Relaxed structures: Nb2WCrC2

One point defect at a time was put into Nb2WCrC2: C vacancy (next to 1 Cr and 5 Nb); Cr vacancy; W vacancy. The perfect cell has 24 atoms. Its lattice was held, and the atoms relaxed.

A neutral C vacancy (next to 1 Cr and 5 Nb) in Nb2WCrC2 (P4mm), 24-atom cell, relaxed in r2SCAN:
{"group": "I4mm", "cell": {"a": 6.316, "c": 14.784}, "sites": [["C", "2a", 0, 0, 0.8242], ["C", "4b", 0, 0.5, 0.3253], ["C", "8c", 0.2489, 0.2489, 0.18], ["Cr", "2a", 0, 0, 0.4473], ["Cr", "2a", 0, 0, 0.9599], ["Cr", "4b", 0, 0.5, 0.4563], ["Nb", "2a", 0, 0, 0.1673], ["Nb", "2a", 0, 0, 0.6716], ["Nb", "4b", 0, 0.5, 0.1809], ["Nb", "8c", 0.2434, 0.2434, 0.8272], ["W", "8c", 0.2475, 0.2475, 0.5377]]}

A neutral C vacancy (next to 1 Cr and 5 Nb) in Nb2WCrC2 (P4mm), 24-atom cell, relaxed in PBEsol:
{"group": "I4mm", "cell": {"a": 6.27, "c": 14.731}, "sites": [["C", "2a", 0, 0, 0.8246], ["C", "4b", 0, 0.5, 0.3254], ["C", "8c", 0.2493, 0.2493, 0.1797], ["Cr", "2a", 0, 0, 0.4504], ["Cr", "2a", 0, 0, 0.9595], ["Cr", "4b", 0, 0.5, 0.456], ["Nb", "2a", 0, 0, 0.1674], ["Nb", "2a", 0, 0, 0.6737], ["Nb", "4b", 0, 0.5, 0.1808], ["Nb", "8c", 0.2442, 0.2442, 0.8266], ["W", "8c", 0.2473, 0.2473, 0.5374]]}

A neutral Cr vacancy in Nb2WCrC2 (P4mm), 24-atom cell, relaxed in r2SCAN:
{"group": "I4mm", "cell": {"a": 6.316, "c": 14.784}, "sites": [["C", "2a", 0, 0, 0.3211], ["C", "2a", 0, 0, 0.8285], ["C", "4b", 0, 0.5, 0.3268], ["C", "8c", 0.2496, 0.2496, 0.1775], ["Cr", "2a", 0, 0, 0.9576], ["Cr", "4b", 0, 0.5, 0.4586], ["Nb", "2a", 0, 0, 0.1698], ["Nb", "2a", 0, 0, 0.6806], ["Nb", "4b", 0, 0.5, 0.1791], ["Nb", "8c", 0.2423, 0.2423, 0.3247], ["W", "8c", 0.246, 0.246, 0.5371]]}

A neutral Cr vacancy in Nb2WCrC2 (P4mm), 24-atom cell, relaxed in PBEsol:
{"group": "I4mm", "cell": {"a": 6.27, "c": 14.731}, "sites": [["C", "2a", 0, 0, 0.3219], ["C", "2a", 0, 0, 0.8283], ["C", "4b", 0, 0.5, 0.3266], ["C", "8c", 0.2497, 0.2497, 0.1773], ["Cr", "2a", 0, 0, 0.958], ["Cr", "4b", 0, 0.5, 0.4583], ["Nb", "2a", 0, 0, 0.1707], ["Nb", "2a", 0, 0, 0.6815], ["Nb", "4b", 0, 0.5, 0.1791], ["Nb", "8c", 0.2431, 0.2431, 0.3246], ["W", "8c", 0.2451, 0.2451, 0.5368]]}

A neutral W vacancy in Nb2WCrC2 (P4mm), 24-atom cell, relaxed in r2SCAN:
{"group": "I4mm", "cell": {"a": 6.316, "c": 14.784}, "sites": [["C", "2a", 0, 0, 0.4292], ["C", "2a", 0, 0, 0.9264], ["C", "4b", 0, 0.5, 0.4261], ["C", "8c", 0.25, 0.25, 0.0757], ["Cr", "8c", 0.2479, 0.2479, 0.207], ["Nb", "2a", 0, 0, 0.0729], ["Nb", "2a", 0, 0, 0.5806], ["Nb", "4b", 0, 0.5, 0.0745], ["Nb", "8c", 0.2425, 0.2425, 0.4291], ["W", "2a", 0, 0, 0.7861], ["W", "4b", 0, 0.5, 0.2848]]}

A neutral W vacancy in Nb2WCrC2 (P4mm), 24-atom cell, relaxed in PBEsol:
{"group": "I4mm", "cell": {"a": 6.27, "c": 14.731}, "sites": [["C", "2a", 0, 0, 0.4287], ["C", "2a", 0, 0, 0.9264], ["C", "4b", 0, 0.5, 0.4264], ["C", "8c", 0.25, 0.25, 0.576], ["Cr", "8c", 0.246, 0.246, 0.207], ["Nb", "2a", 0, 0, 0.0721], ["Nb", "2a", 0, 0, 0.5804], ["Nb", "4b", 0, 0.5, 0.0743], ["Nb", "8c", 0.2433, 0.2433, 0.429], ["W", "2a", 0, 0, 0.7857], ["W", "4b", 0, 0.5, 0.2849]]}
